Relaxed structures: WMoTe4

In a sheet of WMoTe4, a fraction x of the Te atoms was replaced by Se. Every composition used one cell of 6 atoms with 4 of these sites, and the atoms and the in-plane lattice relaxed.

A sheet of WMoTe3Se, relaxed in PBEsol:
6
Lattice="6.2379 0 0 0 3.3616 0 0 0 17.0953" pbc="T T F"
Te 5.732 0 6.499
Te 2.679 1.681 7.099
W 5.099 1.681 8.488
Mo 1.094 0 8.681
Te 3.531 0 10.099
Se 0.465 1.681 10.428

A sheet of WMoTe2Se2, relaxed in PBEsol:
6
Lattice="6.2231 0 0 0 3.2859 0 0 0 17.0213" pbc="T T F"
Se 5.714 0 6.648
Te 2.685 1.643 6.976
W 5.099 1.643 8.418
Mo 1.094 0 8.608
Te 3.503 0 10.048
Se 0.461 1.643 10.373

A sheet of WMoTeSe3, relaxed in PBEsol:
6
Lattice="6.0426 0 0 0 3.2774 0 0 0 16.9472" pbc="T T F"
Se 5.535 0 6.665
Te 2.576 1.639 6.904
W 4.903 1.639 8.437
Mo 1.086 0 8.618
Se 3.452 0 9.832
Se 0.466 1.639 10.394
